Relaxed structures from a DFT study of Ag on Y's site in Y2O3 (Ia-3)

They can include metastable forms and reference structures, such as a clean host or a free molecule. Learned potentials proposed many of the starting structures, and made any amorphous part.

A periodic cell (AgO48Y31, charge -1, net moment 1 μB), relaxed in DD-RSH-CAM:
80
Lattice="0 0 -10.6087 0 10.6087 0 10.6087 0 0" pbc="T T T"
Y 7.966 2.301 -10.585
Y 2.636 2.984 -10.606
O 3.817 1.39 -9.559
O 6.768 3.93 -9.561
O 1.479 6.686 -9.569
O 9.105 9.252 -9.555
O 1.05 3.83 -9.221
O 6.353 6.794 -9.232
O 4.263 9.135 -9.225
O 1.385 9.565 -9.157
O 6.644 1.037 -9.123
O 9.379 1.682 -9.078
O 3.913 4.258 -9.13
O 9.224 6.359 -9.135
Y 5.297 2.651 -8.309
Y 10.606 8.003 -8.348
Y 2.986 0.005 -7.981
Y 8.32 0.046 -7.976
Y 2.292 5.311 -7.964
Y 7.606 5.304 -7.962
Y 10.587 2.665 -7.597
Y 5.308 7.971 -7.614
O 1.381 1.053 -6.79
O 9.215 4.278 -6.768
O 3.923 6.352 -6.797
O 6.688 9.571 -6.786
O 4.249 1.484 -6.689
O 6.348 3.822 -6.687
O 1.04 6.799 -6.705
O 9.564 9.138 -6.7
O 6.784 6.691 -6.358
O 3.822 9.227 -6.363
O 9.13 1.387 -6.291
O 1.495 3.936 -6.339
Y 5.303 -0.001 -5.306
Y 10.607 0 -5.307
Y 2.643 2.291 -5.297
Y 7.959 3.004 -5.292
Y 5.303 5.303 -5.307
Y 10.607 5.304 -5.307
Y 2.648 7.605 -5.32
Y 7.964 8.317 -5.319
O 6.784 1.381 -4.251
O 3.821 3.917 -4.255
O 9.111 6.673 -4.274
O 1.476 9.221 -4.322
O 1.043 1.47 -3.914
O 9.568 3.81 -3.908
O 4.259 6.785 -3.928
O 6.358 9.123 -3.925
O 3.917 1.038 -3.827
O 6.683 4.257 -3.817
O 1.391 6.33 -3.846
O 9.226 9.554 -3.823
Y 5.299 2.637 -3
Y 0.02 7.943 -3.017
Y 3.002 5.305 -2.65
Y 8.315 5.296 -2.649
Y 2.287 10.562 -2.637
Y 7.62 10.604 -2.634
Y 0 2.604 -2.265
Y 5.308 7.958 -2.305
O 9.221 1.042 -1.456
O 1.383 4.249 -1.48
O 6.694 6.351 -1.484
O 1.223 8.93 -1.532
O 3.962 9.57 -1.49
O 6.343 1.473 -1.39
O 4.252 3.813 -1.382
O 9.555 6.779 -1.393
O 1.502 1.357 -1.06
O 3.838 6.679 -1.052
O 6.789 9.218 -1.055
O 9.128 3.921 -1.045
Y 5.303 0 -0.002
Y 0 5.304 -0.003
Y 5.303 5.303 -0.004
Y 7.97 7.624 -0.007
Y 2.639 8.307 -0.029
Ag 10.608 10.606 -0.004

A periodic cell (AgO48Y31, charge -2), relaxed in DD-RSH-CAM:
80
Lattice="0 0 -10.6087 0 10.6087 0 10.6087 0 0" pbc="T T T"
Ag 0.03 0.037 -10.574
Y 7.961 7.61 -10.59
Y 2.629 8.308 -10.592
O 3.809 1.385 -9.558
O 6.767 3.918 -9.571
O 1.477 6.649 -9.573
O 8.95 9.108 -9.387
O 1.053 3.81 -9.227
O 6.342 6.767 -9.219
O 4.315 9.132 -9.22
O 6.647 1.037 -9.133
O 9.385 1.655 -9.112
O 3.926 4.264 -9.123
O 9.216 6.292 -9.134
O 1.495 9.389 -8.961
Y 5.297 2.64 -8.321
Y 10.585 7.98 -8.313
Y 8.306 0.02 -7.982
Y 2.288 5.299 -7.97
Y 7.603 5.282 -7.97
Y 2.997 10.587 -7.965
Y 10.586 2.648 -7.612
Y 5.323 7.966 -7.607
O 1.384 1.053 -6.801
O 9.215 4.265 -6.77
O 3.924 6.348 -6.798
O 6.687 9.568 -6.772
O 4.263 1.489 -6.682
O 6.346 3.814 -6.686
O 1.039 6.769 -6.693
O 9.568 9.128 -6.652
O 6.793 6.682 -6.352
O 9.131 1.391 -6.295
O 1.488 3.928 -6.346
O 3.839 9.216 -6.346
Y 5.304 -0.001 -5.307
Y 2.639 2.29 -5.311
Y 7.964 3.004 -5.288
Y -0.001 5.304 -5.306
Y 5.303 5.305 -5.306
Y 2.64 7.603 -5.328
Y 7.966 8.318 -5.301
Y 10.607 10.607 -5.308
O 6.766 1.392 -4.268
O 3.814 3.925 -4.264
O 9.117 6.679 -4.27
O 1.476 9.217 -4.32
O 1.036 1.477 -3.961
O 9.565 3.838 -3.923
O 4.258 6.794 -3.928
O 6.341 9.118 -3.932
O 3.918 1.039 -3.843
O 6.681 4.259 -3.817
O 1.391 6.343 -3.844
O 9.222 9.554 -3.813
Y 5.281 2.64 -3.007
Y 0.019 7.961 -3.001
Y 7.61 0.02 -2.649
Y 3.003 5.322 -2.647
Y 8.317 5.311 -2.645
Y 2.299 10.586 -2.631
Y 0.02 2.629 -2.304
Y 5.311 7.967 -2.293
O 9.107 1.224 -1.659
O 1.39 4.316 -1.479
O 6.679 6.342 -1.493
O 1.228 8.947 -1.508
O 3.959 9.569 -1.483
O 6.291 1.477 -1.394
O 4.264 3.841 -1.395
O 9.553 6.797 -1.388
O 1.651 1.496 -1.223
O 6.797 9.223 -1.056
O 9.127 3.958 -1.043
O 3.838 6.688 -1.045
Y 5.302 -0.001 -0.004
Y 7.978 2.299 -0.024
Y 2.646 2.997 -0.025
Y 5.303 5.305 -0.003
Y 10.606 5.303 -0.003

A periodic cell (AgO48Y31, charge -4), relaxed in DD-RSH-CAM:
80
Lattice="0 0 -10.6087 0 10.6087 0 10.6087 0 0" pbc="T T T"
Y 2.576 2.923 -10.564
Y 7.944 7.616 -10.587
Y 2.604 8.302 -10.559
Ag 0.586 0.579 -10.027
O 3.921 1.423 -9.608
O 6.72 3.925 -9.604
O 1.45 6.617 -9.631
O 8.918 9.096 -9.362
O 4.351 9.149 -9.253
O 6.619 0.985 -9.158
O 1.003 3.916 -9.193
O 6.326 6.762 -9.22
O 3.9 4.259 -9.108
O 9.173 6.275 -9.146
O 9.081 1.924 -8.96
O 1.672 9.056 -8.655
Y 5.31 2.623 -8.347
Y 10.54 7.944 -8.282
Y 2.923 0.049 -8.035
Y 8.3 0.047 -8.007
Y 7.597 5.247 -7.981
Y 2.261 5.311 -7.99
Y 0.047 2.576 -7.687
Y 5.305 7.99 -7.621
O 3.919 6.346 -6.808
O 6.7 9.57 -6.79
O 1.418 1.005 -6.693
O 4.256 1.503 -6.709
O 6.344 3.804 -6.688
O 9.201 4.284 -6.745
O 1.001 6.716 -6.687
O 9.544 9.093 -6.637
O 1.501 3.9 -6.355
O 6.781 6.673 -6.36
O 9.144 1.358 -6.266
O 3.87 9.201 -6.321
Y 2.627 7.601 -5.368
Y 5.298 -0.001 -5.348
Y 2.621 2.264 -5.299
Y 7.987 2.989 -5.304
Y 5.291 5.295 -5.317
Y 10.607 5.261 -5.312
Y 7.957 8.301 -5.306
Y 10.601 10.582 -5.308
O 6.76 1.392 -4.284
O 3.801 3.923 -4.264
O 9.109 6.658 -4.276
O 1.462 9.176 -4.336
O 0.98 1.452 -3.994
O 6.335 9.111 -3.951
O 3.922 1.006 -3.891
O 9.567 3.821 -3.911
O 1.389 6.327 -3.851
O 4.248 6.785 -3.938
O 6.67 4.25 -3.828
O 9.211 9.521 -3.801
Y 5.244 2.631 -3.011
Y 0.023 7.945 -2.995
Y 7.616 0.025 -2.665
Y 8.298 5.306 -2.653
Y 2.326 10.54 -2.664
Y 2.987 5.309 -2.621
Y 0.047 2.607 -2.313
Y 5.303 7.96 -2.31
O 9.098 1.25 -1.693
O 1.934 1.665 -1.544
O 1.355 4.351 -1.466
O 6.657 6.335 -1.5
O 1.25 8.914 -1.514
O 3.973 9.548 -1.517
O 6.275 1.466 -1.436
O 4.285 3.869 -1.409
O 9.518 6.81 -1.4
O 9.091 3.974 -1.066
O 6.81 9.213 -1.091
O 3.82 6.703 -1.038
Y 7.945 2.328 -0.071
Y 5.261 5.3 -0.002
Y 10.581 5.304 -0.009
Y 5.303 10.604 -0.028

A periodic cell (AgO48Y31, charge -3, net moment 1 μB), relaxed in DD-RSH-CAM:
80
Lattice="0 0 -10.6087 0 10.6087 0 10.6087 0 0" pbc="T T T"
Y 2.597 2.956 -10.573
Y 7.949 7.615 -10.591
Y 2.617 8.298 -10.591
Ag 0.489 0.49 -10.122
O 3.9 1.403 -9.601
O 6.751 3.918 -9.59
O 1.468 6.644 -9.598
O 8.923 9.095 -9.368
O 1.01 3.9 -9.21
O 6.326 6.761 -9.225
O 4.32 9.142 -9.238
O 6.643 1.014 -9.143
O 9.264 1.742 -9.073
O 3.91 4.259 -9.111
O 9.191 6.285 -9.147
O 1.538 9.264 -8.87
Y 5.31 2.631 -8.34
Y 10.551 7.96 -8.306
Y 2.956 0.039 -8.014
Y 8.297 0.021 -7.995
Y 2.271 5.311 -7.981
Y 7.6 5.268 -7.98
Y 0.038 2.598 -7.656
Y 5.306 7.979 -7.62
O 9.214 4.262 -6.776
O 3.92 6.35 -6.802
O 6.686 9.565 -6.782
O 1.402 1.011 -6.712
O 4.258 1.501 -6.701
O 6.35 3.809 -6.69
O 1.021 6.752 -6.693
O 9.556 9.109 -6.642
O 1.5 3.91 -6.353
O 6.783 6.676 -6.36
O 9.141 1.374 -6.292
O 3.835 9.215 -6.35
Y 2.63 2.272 -5.301
Y 7.979 2.991 -5.305
Y 5.295 5.295 -5.316
Y 10.605 5.279 -5.32
Y 2.631 7.601 -5.344
Y 7.959 8.306 -5.308
Y 5.291 10.605 -5.333
Y 10.6 10.596 -5.299
O 6.761 1.387 -4.286
O 3.809 3.921 -4.261
O 9.11 6.664 -4.28
O 1.465 9.192 -4.326
O 1.013 1.469 -3.969
O 3.918 1.022 -3.86
O 9.564 3.83 -3.926
O 1.386 6.326 -3.851
O 4.251 6.784 -3.936
O 6.331 9.11 -3.948
O 6.676 4.252 -3.828
O 9.21 9.529 -3.807
Y 5.267 2.632 -3.011
Y 0.02 7.95 -2.997
Y 7.614 0.021 -2.662
Y 8.306 5.304 -2.652
Y 2.305 10.553 -2.651
Y 2.991 5.306 -2.633
Y 0.021 2.617 -2.314
Y 5.304 7.959 -2.306
O 9.095 1.244 -1.688
O 1.374 4.32 -1.47
O 6.663 6.332 -1.502
O 1.243 8.924 -1.517
O 3.969 9.557 -1.504
O 6.285 1.465 -1.42
O 4.262 3.836 -1.397
O 9.529 6.805 -1.401
O 1.741 1.539 -1.348
O 9.108 3.969 -1.055
O 6.804 9.211 -1.083
O 3.83 6.686 -1.047
Y 7.96 2.305 -0.059
Y 5.279 5.291 -0.007
Y 10.596 5.313 -0.012
Y 5.312 10.6 -0.016

A periodic cell (AgO48Y31), relaxed in DD-RSH-CAM:
80
Lattice="0 0 -10.6087 0 10.6087 0 10.6087 0 0" pbc="T T T"
Ag 0.007 0.007 -10.601
Y 5.31 0.005 -10.602
Y 8.014 2.252 -10.593
Y 0.006 5.31 -10.603
Y 5.31 5.31 -10.603
Y 7.932 7.585 -10.585
O 3.856 1.403 -9.554
O 6.827 3.899 -9.568
O 1.464 6.75 -9.555
O 8.892 9.046 -9.354
O 9.696 1.309 -9.299
O 1.055 3.835 -9.223
O 6.325 6.769 -9.209
O 4.191 9.143 -9.222
O 1.234 9.69 -9.227
O 6.724 1.048 -9.124
O 3.949 4.285 -9.1
O 9.224 6.284 -9.123
Y 5.332 2.663 -8.309
Y 10.526 7.958 -8.32
Y 2.995 0.053 -7.962
Y 2.3 5.337 -7.958
Y 7.608 5.292 -7.95
Y 8.3 10.544 -7.944
Y 0.044 2.638 -7.614
Y 5.289 7.957 -7.602
O 1.401 1.054 -6.783
O 9.242 4.244 -6.788
O 3.914 6.367 -6.772
O 6.672 9.551 -6.762
O 4.264 1.485 -6.701
O 6.363 3.817 -6.676
O 1.036 6.797 -6.685
O 9.575 9.114 -6.631
O 9.15 1.391 -6.388
O 1.49 3.925 -6.364
O 3.799 9.249 -6.358
O 6.786 6.69 -6.346
Y 0.006 0.006 -5.298
Y 5.31 0.006 -5.299
Y 2.67 2.32 -5.308
Y 7.985 2.995 -5.303
Y 0.005 5.311 -5.299
Y 5.31 5.31 -5.299
Y 2.636 7.626 -5.294
Y 7.952 8.301 -5.29
O 6.821 1.371 -4.239
O 3.834 3.931 -4.25
O 9.13 6.696 -4.232
O 1.471 9.23 -4.21
O 1.047 1.508 -3.966
O 9.584 3.824 -3.912
O 4.258 6.804 -3.921
O 6.357 9.136 -3.896
O 3.949 1.071 -3.835
O 6.706 4.254 -3.825
O 1.378 6.377 -3.809
O 9.22 9.567 -3.814
Y 5.332 2.664 -2.996
Y 10.577 7.984 -2.982
Y 2.32 0.076 -2.653
Y 3.013 5.33 -2.647
Y 8.32 5.284 -2.639
Y 7.627 10.569 -2.635
Y 0.094 2.663 -2.277
Y 5.288 7.958 -2.288
O 1.396 4.336 -1.475
O 6.671 6.337 -1.496
O 3.897 9.574 -1.473
O 9.386 0.931 -1.368
O 6.429 1.478 -1.375
O 4.295 3.852 -1.389
O 9.565 6.786 -1.373
O 0.925 9.313 -1.298
O 1.727 1.574 -1.242
O 9.156 3.872 -1.043
O 3.793 6.723 -1.028
O 6.765 9.219 -1.044
Y 2.688 3.037 -0.011
Y 2.605 8.37 -0.004

A periodic cell (AgO48Y31, charge +2), relaxed in HSE06:
80
Lattice="0 0 -10.6087 0 10.6087 0 10.6087 0 0" pbc="T T T"
Ag 0.003 0.005 -10.605
Y 5.309 0.007 -10.604
Y 7.958 2.285 -10.585
Y 0.004 5.31 -10.602
Y 5.309 5.311 -10.602
Y 2.669 3.012 -10.545
O 9.273 9.334 -9.727
O 3.852 1.398 -9.56
O 6.823 3.926 -9.563
O 1.495 6.739 -9.559
O 9.742 1.342 -9.323
O 1.282 9.742 -9.262
O 1.049 3.853 -9.209
O 6.362 6.823 -9.242
O 4.192 9.133 -9.223
O 6.739 1.048 -9.113
O 3.923 4.261 -9.11
O 9.235 6.43 -9.122
Y 5.338 2.672 -8.291
Y 0.023 7.958 -8.321
Y 3.015 0.063 -7.939
Y 2.319 5.339 -7.935
Y 7.621 5.33 -7.95
Y 8.333 10.599 -7.944
Y 0.064 2.67 -7.594
Y 5.292 7.961 -7.609
O 1.402 1.048 -6.756
O 9.254 4.263 -6.811
O 3.924 6.367 -6.777
O 6.695 9.572 -6.811
O 4.262 1.499 -6.685
O 6.366 3.832 -6.686
O 1.044 6.822 -6.684
O 9.57 9.125 -6.726
O 9.135 1.384 -6.416
O 6.791 6.697 -6.356
O 1.498 3.922 -6.348
O 3.799 9.253 -6.348
Y 0.007 0.005 -5.3
Y 5.312 0.008 -5.3
Y 2.673 2.319 -5.268
Y 7.962 3.001 -5.321
Y 0.007 5.308 -5.298
Y 5.312 5.312 -5.296
Y 2.657 7.62 -5.281
Y 7.945 8.302 -5.324
O 9.126 6.699 -4.251
O 6.824 1.369 -4.247
O 3.832 3.925 -4.244
O 1.487 9.236 -4.179
O 1.048 1.494 -3.871
O 9.572 3.797 -3.912
O 4.251 6.791 -3.91
O 6.355 9.124 -3.913
O 3.927 1.047 -3.787
O 6.697 4.252 -3.818
O 1.367 6.36 -3.785
O 9.22 9.575 -3.842
Y 5.325 2.66 -2.989
Y 10.554 7.953 -3.002
Y 2.288 0.025 -2.652
Y 8.301 5.286 -2.663
Y 7.604 10.554 -2.658
Y 3 5.288 -2.648
Y 10.601 2.665 -2.276
Y 5.286 7.947 -2.306
O 1.385 4.193 -1.473
O 6.697 6.357 -1.485
O 3.882 9.571 -1.485
O 6.43 1.489 -1.375
O 4.26 3.799 -1.354
O 9.573 6.768 -1.387
O 9.336 0.882 -1.339
O 0.882 9.279 -1.273
O 9.124 3.882 -1.04
O 3.796 6.696 -1.035
O 6.767 9.223 -1.035
O 1.345 1.286 -0.868
Y 7.952 7.609 -0.055
Y 2.663 8.335 -0.009

A periodic cell (AgO48Y31, charge +1, net moment 1 μB), relaxed in HSE06:
80
Lattice="0 0 -10.6087 0 10.6087 0 10.6087 0 0" pbc="T T T"
Ag 0.016 0.018 -10.606
Y 5.312 0.006 -10.603
Y 7.984 2.27 -10.586
Y 2.681 3.036 -10.566
Y 0.004 5.312 -10.603
Y 5.313 5.314 -10.604
O 3.849 1.403 -9.562
O 6.824 3.915 -9.569
O 1.483 6.742 -9.56
O 9.08 9.197 -9.541
O 9.714 1.352 -9.305
O 1.054 3.845 -9.218
O 6.346 6.804 -9.227
O 4.199 9.134 -9.226
O 1.275 9.713 -9.235
O 6.727 1.048 -9.114
O 3.937 4.276 -9.103
O 9.234 6.35 -9.12
Y 5.335 2.666 -8.298
Y 10.582 7.966 -8.329
Y 3.004 0.057 -7.953
Y 7.616 5.312 -7.952
Y 8.321 10.569 -7.954
Y 2.308 5.34 -7.945
Y 0.053 2.652 -7.605
Y 5.29 7.961 -7.608
O 1.4 1.048 -6.766
O 9.248 4.254 -6.803
O 3.922 6.365 -6.778
O 6.686 9.562 -6.794
O 4.265 1.496 -6.689
O 6.363 3.822 -6.681
O 1.041 6.815 -6.682
O 9.577 9.117 -6.676
O 9.141 1.386 -6.399
O 1.498 3.928 -6.352
O 3.795 9.251 -6.35
O 6.792 6.693 -6.35
Y 0.003 0.006 -5.301
Y 5.313 0.006 -5.302
Y 2.671 2.321 -5.289
Y 7.972 2.995 -5.315
Y 0.005 5.311 -5.299
Y 5.311 5.309 -5.3
Y 2.648 7.622 -5.286
Y 7.952 8.304 -5.308
O 6.824 1.368 -4.247
O 3.832 3.928 -4.246
O 9.122 6.696 -4.245
O 1.485 9.235 -4.196
O 1.055 1.505 -3.906
O 9.574 3.806 -3.915
O 4.257 6.797 -3.917
O 6.354 9.126 -3.908
O 3.936 1.054 -3.802
O 6.701 4.256 -3.82
O 1.372 6.364 -3.792
O 9.225 9.574 -3.824
Y 5.333 2.658 -2.992
Y 10.566 7.964 -2.989
Y 2.299 0.034 -2.662
Y 8.308 5.29 -2.65
Y 3.002 5.304 -2.648
Y 7.617 10.564 -2.645
Y 0.02 2.665 -2.282
Y 5.288 7.954 -2.298
O 1.391 4.242 -1.481
O 6.681 6.346 -1.496
O 3.889 9.577 -1.486
O 9.355 0.916 -1.367
O 6.425 1.487 -1.372
O 4.274 3.814 -1.367
O 9.569 6.781 -1.376
O 0.91 9.284 -1.298
O 1.509 1.402 -1.019
O 9.133 3.882 -1.043
O 3.791 6.705 -1.032
O 6.767 9.222 -1.041
Y 7.95 7.607 -0.01
Y 2.635 8.352 -0.009

A periodic cell (AgO48Y31, charge -2), relaxed in HSE06:
80
Lattice="0 0 -10.6087 0 10.6087 0 10.6087 0 0" pbc="T T T"
Y 5.306 0.001 -10.606
Y 0.002 5.305 -10.605
Y 5.305 5.305 -10.605
Y 7.963 7.614 -10.591
Y 2.63 8.313 -10.581
O 3.81 1.385 -9.552
O 6.781 3.921 -9.571
O 1.489 6.651 -9.57
O 8.957 9.123 -9.4
O 1.055 3.809 -9.221
O 6.344 6.776 -9.218
O 4.318 9.127 -9.218
O 6.651 1.036 -9.118
O 9.399 1.658 -9.115
O 3.935 4.269 -9.106
O 9.222 6.294 -9.124
O 1.489 9.403 -8.954
Y 5.304 2.643 -8.31
Y 10.588 7.982 -8.309
Y 8.315 0.027 -7.978
Y 2.297 5.304 -7.963
Y 7.61 5.284 -7.965
Y 2.995 10.593 -7.96
Y 10.594 2.647 -7.612
Y 5.327 7.969 -7.605
O 1.386 1.054 -6.798
O 9.223 4.268 -6.772
O 3.932 6.348 -6.798
O 6.691 9.575 -6.777
O 4.27 1.501 -6.672
O 6.35 3.809 -6.675
O 1.037 6.781 -6.686
O 9.575 9.122 -6.647
O 9.129 1.388 -6.288
O 1.502 3.935 -6.337
O 6.803 6.68 -6.345
O 3.835 9.222 -6.339
Y 0.002 0.001 -5.301
Y 5.306 0.001 -5.302
Y 2.644 2.296 -5.303
Y 7.97 3.001 -5.281
Y 0.002 5.304 -5.301
Y 5.306 5.306 -5.301
Y 2.643 7.609 -5.323
Y 7.968 8.315 -5.3
O 6.777 1.388 -4.263
O 3.81 3.931 -4.258
O 9.111 6.676 -4.266
O 1.484 9.221 -4.313
O 1.037 1.488 -3.956
O 9.575 3.83 -3.916
O 4.262 6.802 -3.927
O 6.342 9.11 -3.93
O 3.922 1.036 -3.827
O 6.681 4.262 -3.804
O 1.389 6.343 -3.831
O 9.225 9.557 -3.805
Y 5.285 2.642 -2.997
Y 0.017 7.962 -2.994
Y 7.614 0.016 -2.644
Y 3.002 5.325 -2.638
Y 8.316 5.306 -2.64
Y 2.299 10.587 -2.625
Y 0.027 2.629 -2.292
Y 5.308 7.966 -2.292
O 9.124 1.206 -1.648
O 1.39 4.317 -1.479
O 6.677 6.34 -1.496
O 1.21 8.954 -1.487
O 3.961 9.574 -1.485
O 6.295 1.483 -1.385
O 4.268 3.834 -1.384
O 9.558 6.802 -1.382
O 1.656 1.488 -1.205
O 6.803 9.225 -1.05
O 9.123 3.959 -1.033
O 3.831 6.689 -1.032
Y 7.983 2.299 -0.018
Y 2.648 2.994 -0.013
Ag 10.573 10.567 -0.04

A periodic cell (AgO48Y31, charge +2), relaxed in DD-RSH-CAM:
80
Lattice="0 0 -10.6087 0 10.6087 0 10.6087 0 0" pbc="T T T"
Ag 0.006 0.007 -10.603
Y 5.31 0.006 -10.603
Y 7.958 2.28 -10.592
Y 0.006 5.311 -10.603
Y 5.311 5.31 -10.603
Y 2.672 3.022 -10.536
O 9.287 9.343 -9.735
O 3.862 1.404 -9.558
O 6.819 3.918 -9.561
O 1.487 6.747 -9.556
O 9.746 1.335 -9.331
O 1.278 9.747 -9.275
O 1.051 3.863 -9.205
O 6.362 6.815 -9.239
O 4.185 9.144 -9.22
O 6.747 1.053 -9.121
O 3.924 4.264 -9.115
O 9.232 6.435 -9.132
Y 5.338 2.675 -8.292
Y 0.017 7.958 -8.329
Y 7.618 5.33 -7.951
Y 3.021 0.073 -7.936
Y 2.316 5.339 -7.934
Y 8.341 10.603 -7.947
Y 0.073 2.673 -7.587
Y 5.291 7.963 -7.606
O 9.251 4.258 -6.803
O 3.92 6.372 -6.771
O 6.702 9.574 -6.807
O 1.404 1.051 -6.746
O 4.264 1.495 -6.685
O 6.372 3.838 -6.689
O 1.048 6.819 -6.691
O 9.568 9.134 -6.735
O 9.144 1.389 -6.424
O 6.782 6.701 -6.359
O 3.806 9.251 -6.351
O 1.494 3.924 -6.345
Y 0.005 0.006 -5.298
Y 5.31 0.006 -5.298
Y 2.674 2.317 -5.27
Y 7.963 3.003 -5.317
Y 0.005 5.311 -5.299
Y 5.31 5.31 -5.299
Y 2.658 7.619 -5.279
Y 7.946 8.305 -5.327
O 9.126 6.697 -4.251
O 6.814 1.37 -4.247
O 3.838 3.92 -4.237
O 1.476 9.232 -4.174
O 1.053 1.488 -3.862
O 9.573 3.803 -3.906
O 4.249 6.782 -3.908
O 6.358 9.126 -3.911
O 9.216 9.569 -3.85
O 3.918 1.048 -3.79
O 6.7 4.25 -3.827
O 1.37 6.362 -3.795
Y 5.33 2.658 -2.99
Y 10.548 7.948 -3.01
Y 2.28 0.018 -2.651
Y 8.304 5.281 -2.662
Y 7.599 10.549 -2.661
Y 3.002 5.291 -2.646
Y 10.602 2.662 -2.268
Y 5.281 7.947 -2.304
O 1.389 4.185 -1.465
O 6.697 6.358 -1.483
O 3.874 9.568 -1.475
O 6.435 1.477 -1.377
O 4.258 3.806 -1.358
O 9.569 6.759 -1.393
O 9.343 0.874 -1.322
O 0.873 9.287 -1.266
O 9.133 3.874 -1.041
O 3.802 6.702 -1.035
O 6.759 9.217 -1.04
O 1.334 1.278 -0.862
Y 7.948 7.599 -0.06
Y 2.662 8.341 -0.006

A periodic cell (AgO48Y31, charge +1, net moment 1 μB), relaxed in DD-RSH-CAM:
80
Lattice="0 0 -10.6087 0 10.6087 0 10.6087 0 0" pbc="T T T"
Ag 0.007 0.002 -10.603
Y 5.309 0.006 -10.603
Y 7.985 2.269 -10.59
Y 2.677 3.029 -10.578
Y 0.005 5.312 -10.602
Y 5.309 5.312 -10.602
O 3.86 1.407 -9.553
O 6.819 3.912 -9.564
O 1.478 6.741 -9.554
O 9.078 9.197 -9.537
O 9.705 1.334 -9.301
O 1.056 3.85 -9.214
O 6.348 6.795 -9.226
O 4.196 9.145 -9.222
O 1.27 9.698 -9.239
O 6.733 1.051 -9.123
O 3.936 4.27 -9.108
O 9.228 6.369 -9.127
Y 5.338 2.667 -8.296
Y 10.591 7.961 -8.325
Y 3.004 0.056 -7.952
Y 7.616 5.314 -7.951
Y 2.311 5.338 -7.945
Y 8.32 10.582 -7.939
Y 0.057 2.657 -7.602
Y 5.29 7.962 -7.606
O 1.402 1.055 -6.764
O 9.245 4.252 -6.794
O 3.919 6.37 -6.771
O 6.687 9.563 -6.786
O 4.26 1.49 -6.692
O 6.369 3.832 -6.682
O 1.044 6.806 -6.687
O 9.569 9.125 -6.686
O 9.149 1.391 -6.402
O 1.494 3.924 -6.355
O 6.783 6.695 -6.353
O 3.806 9.249 -6.355
Y 0.007 0.005 -5.299
Y 5.31 0.007 -5.299
Y 2.67 2.317 -5.283
Y 7.972 2.997 -5.311
Y 0.007 5.31 -5.298
Y 5.309 5.311 -5.298
Y 2.648 7.623 -5.288
Y 7.951 8.303 -5.311
O 6.815 1.372 -4.242
O 3.838 3.926 -4.244
O 9.129 6.697 -4.241
O 1.473 9.229 -4.196
O 1.049 1.496 -3.913
O 9.575 3.814 -3.911
O 4.251 6.791 -3.914
O 6.358 9.131 -3.906
O 3.933 1.056 -3.809
O 6.702 4.25 -3.827
O 1.376 6.37 -3.803
O 9.22 9.566 -3.834
Y 5.328 2.659 -2.992
Y 10.567 7.966 -2.991
Y 2.295 0.04 -2.654
Y 8.309 5.284 -2.652
Y 3.004 5.307 -2.646
Y 7.616 10.56 -2.649
Y 0.036 2.664 -2.274
Y 5.282 7.955 -2.298
O 1.391 4.26 -1.469
O 6.683 6.35 -1.49
O 3.888 9.572 -1.476
O 9.353 0.921 -1.357
O 6.43 1.476 -1.377
O 4.273 3.826 -1.37
O 9.562 6.77 -1.382
O 0.919 9.28 -1.295
O 1.534 1.43 -1.058
O 9.143 3.877 -1.043
O 3.8 6.71 -1.034
O 6.761 9.216 -1.046
Y 7.94 7.593 -0.021
Y 2.634 8.355 -0.005

A periodic cell (AgO48Y31, charge -2), relaxed in DD-RSH-CAM:
80
Lattice="0 0 -10.6087 0 10.6087 0 10.6087 0 0" pbc="T T T"
Y 5.305 5.307 -10.605
Y 10.607 5.304 -10.605
Y 7.963 7.61 -10.588
Y 2.631 8.312 -10.579
O 6.771 3.918 -9.57
O 1.48 6.65 -9.569
O 3.815 1.389 -9.547
O 8.956 9.116 -9.388
O 1.059 3.814 -9.218
O 6.348 6.769 -9.213
O 4.319 9.135 -9.214
O 6.651 1.037 -9.128
O 9.387 1.659 -9.109
O 3.931 4.263 -9.114
O 9.218 6.296 -9.128
O 1.497 9.391 -8.952
Y 5.306 2.642 -8.312
Y 10.591 7.984 -8.307
Y 8.314 0.028 -7.977
Y 2.296 5.306 -7.965
Y 7.607 5.28 -7.967
Y 2.996 10.588 -7.96
Y 10.588 2.647 -7.611
Y 5.324 7.967 -7.602
O 1.389 1.059 -6.793
O 9.22 4.266 -6.763
O 3.929 6.349 -6.79
O 6.693 9.57 -6.77
O 4.265 1.493 -6.677
O 6.351 3.817 -6.677
O 1.038 6.771 -6.689
O 9.569 9.127 -6.647
O 9.136 1.392 -6.287
O 1.494 3.93 -6.344
O 6.798 6.683 -6.349
O 3.844 9.22 -6.341
Y 5.308 0.002 -5.303
Y 2.643 2.295 -5.303
Y 7.969 3.003 -5.281
Y 0.004 5.304 -5.3
Y 5.307 5.308 -5.3
Y 2.642 7.606 -5.327
Y 7.966 8.318 -5.296
Y 0.002 10.607 -5.303
O 6.769 1.393 -4.26
O 3.818 3.928 -4.256
O 9.12 6.68 -4.262
O 1.479 9.217 -4.312
O 1.039 1.48 -3.957
O 9.572 3.838 -3.914
O 4.258 6.796 -3.924
O 6.344 9.119 -3.925
O 3.92 1.038 -3.836
O 6.684 4.259 -3.812
O 1.395 6.346 -3.838
O 9.223 9.553 -3.809
Y 5.284 2.642 -3
Y 0.022 7.963 -2.996
Y 7.612 0.02 -2.645
Y 3.006 5.325 -2.639
Y 8.318 5.308 -2.639
Y 2.3 10.588 -2.625
Y 0.027 2.629 -2.294
Y 5.309 7.965 -2.289
O 9.116 1.217 -1.649
O 1.393 4.317 -1.471
O 6.681 6.344 -1.488
O 1.221 8.954 -1.492
O 3.96 9.569 -1.479
O 6.296 1.476 -1.389
O 4.266 3.842 -1.387
O 9.555 6.797 -1.386
O 1.657 1.496 -1.218
O 6.798 9.222 -1.053
O 9.13 3.959 -1.038
O 3.837 6.692 -1.035
Y 5.304 0.001 0.001
Y 7.983 2.301 -0.018
Y 2.648 2.995 -0.018
Ag 10.579 10.574 -0.033
